Relaxed structures: UAl2

A uniaxial stress strained UAl2 along [001]. Positive strain is tensile. The atoms and the rest of the lattice relaxed, so that the only stress is the imposed one.

UAl2 (Fd-3m), spin-polarized, relaxed in LDA (our DFT code) (doubtful):
{"group": "Fd-3m", "origin": 2, "cell": {"a": 7.514}, "sites": [["Al", "16d", 0, 0, 0.5], ["U", "8a", 0.125, 0.125, 0.125]]}

UAl2 (Fd-3m), spin-polarized, relaxed in BEEF-vdW (VASP) (doubtful):
{"group": "Fd-3m", "origin": 2, "cell": {"a": 7.751}, "sites": [["Al", "16d", 0, 0, 0.5], ["U", "8a", 0.125, 0.125, 0.125]]}

UAl2 (Fd-3m), +0.8% uniaxial strain along [001], spin-polarized, relaxed in PBEsol (our DFT code):
{"group": "I4_1/amd", "origin": 2, "cell": {"a": 5.378, "c": 7.675}, "sites": [["Al", "8c", 0, 0, 0], ["U", "4b", 0, 0.25, 0.375]]}

UAl2 (Fd-3m), +0.8% uniaxial strain along [001], spin-polarized, relaxed in r2SCAN (our DFT code) (doubtful):
{"group": "I4_1/amd", "origin": 2, "cell": {"a": 5.444, "c": 7.772}, "sites": [["Al", "8c", 0, 0, 0], ["U", "4b", 0, 0.25, 0.375]]}

UAl2 (Fd-3m), +1.6% uniaxial strain along [001], spin-polarized, relaxed in PBEsol (our DFT code):
{"group": "I4_1/amd", "origin": 2, "cell": {"a": 5.373, "c": 7.735}, "sites": [["Al", "8c", 0, 0, 0], ["U", "4b", 0, 0.25, 0.375]]}

UAl2 (Fd-3m), +2.4% uniaxial strain along [001], spin-polarized, relaxed in PBEsol (our DFT code):
{"group": "I4_1/amd", "origin": 2, "cell": {"a": 5.368, "c": 7.796}, "sites": [["Al", "8c", 0, 0, 0], ["U", "4b", 0, 0.25, 0.375]]}

UAl2 (Fd-3m), +2.4% uniaxial strain along [001], spin-polarized, relaxed in LDA (our DFT code):
{"group": "I4_1/amd", "origin": 2, "cell": {"a": 5.306, "c": 7.694}, "sites": [["Al", "8c", 0, 0, 0], ["U", "4b", 0, 0.25, 0.375]]}

UAl2 (Fd-3m), +2.4% uniaxial strain along [001], spin-polarized, relaxed in BEEF-vdW (VASP):
{"group": "I4_1/amd", "origin": 2, "cell": {"a": 5.46, "c": 7.937}, "sites": [["Al", "8c", 0, 0, 0], ["U", "4b", 0, 0.25, 0.375]]}

UAl2 (Fd-3m), +2.4% uniaxial strain along [001], spin-polarized, relaxed in HSE06 (our DFT code) (doubtful):
{"group": "I4_1/amd", "origin": 2, "cell": {"a": 5.455, "c": 7.937}, "sites": [["Al", "8c", 0, 0, 0], ["U", "4b", 0, 0.25, 0.375]]}

UAl2 (Fd-3m), +2.4% uniaxial strain along [001], other dimensions held, spin-polarized, relaxed in PBEsol (our DFT code):
{"group": "I4_1/amd", "origin": 2, "cell": {"a": 5.384, "c": 7.796}, "sites": [["Al", "8c", 0, 0, 0], ["U", "4b", 0, 0.25, 0.375]]}
